As4SeS3Cl4 (Cm)

As4SeS3Cl4 was modelled from AsSBr (P21/m) by replacing Br by Cl, then replacing 25% of the S by Se in an ordered pattern.

Method
The geometry is from r2SCAN+D3(BJ) (our DFT code, 500 eV cutoff) under symmetry constraints. Values from the hybrid HSE06+D3(BJ) (our DFT code), rVV10 (our DFT code) and the machine-learned potential SevenNet-0+D3(BJ) follow a separate relaxation.

Computing times, on virtual CPUs of a shared AMD EPYC server
Method | k-points | One run
r2SCAN+D3(BJ) (our DFT code) | 4×4×4 | 91 s on 1 CPU
rVV10 (our DFT code) | 4×4×4 | 48 s on 1 CPU
rSCAN (VASP) | 4×4×4 | not given
DD-RSH-CAM (VASP) | 3×3×3 | not given
HSE06+D3(BJ) (our DFT code) | 3×3×3 | 68 s on 2 CPUs
SevenNet-0+D3(BJ) | n/a | under 1 s on 1 CPU
One run is the wall time to compute the 12-atom cell from scratch, at fixed geometry with those k-points, plus any analysis of its bands, orbitals and charges, which differs between methods. One run of DD-RSH-CAM (VASP) leaves out the run for its permittivity. Semilocal runs correct the energies, forces and stresses of HSE06+D3(BJ) (our DFT code) for a coarse k-mesh, and a single run's time leaves them out.

The formation energy's elemental references include the S8 molecule. HSE06+D3(BJ) (our DFT code): In tests on layered crystals, this functional made a layer's own lattice about 1% too small, and put the layers about 3% too close. The HSE06+D3(BJ) k-mesh is coarse, which can put its gap about 0.05 eV off.

Properties
Property | r2SCAN+D3(BJ) | HSE06+D3(BJ) | rVV10 | SevenNet-0+D3(BJ)
Band gap (eV) | 1.49 | 1.90 | 1.23 | n/a
Formation energy (eV/atom) | −0.463 | −0.429 | −0.511 | −0.486
Volume per atom (Å³) | 24.73 | 23.85 | 24.35 | 23.66
Harmonic-mean electron mass (m_e) | 0.517 | 0.467 | n/a | n/a
Harmonic-mean hole mass (m_e) | 1.73 | 1.25 | 1.73 | n/a

In r2SCAN+D3(BJ) the gap is direct in this ordered cell; the conduction edge is mainly As p.

Stability
At 0 K, r2SCAN+D3(BJ) finds it unstable, with imaginary vibration at the zone centre (down to 98i cm⁻¹).

Structure
The crystal is monoclinic (Cm). Its primitive cell in extended XYZ format, in Å:
12
Lattice="-0.0723 3.7392 6.0378 -0.0723 -3.7392 6.0378 6.5701 -3.7392 0.1288" pbc="T T T"
Se 5.928 -0.935 7.647
S 6.052 -4.674 7.924
S 0.368 1.003 4.434
S 0.368 -2.872 4.434
As 1.191 -0.935 9.32
As 1.582 -0.935 2.648
As 5.023 -2.805 9.272
As 5.096 -2.804 3.234
Cl 4.255 -4.674 4.84
Cl 3.841 -0.935 4.727
Cl 2.425 -3.018 7.373
Cl 2.425 1.148 7.373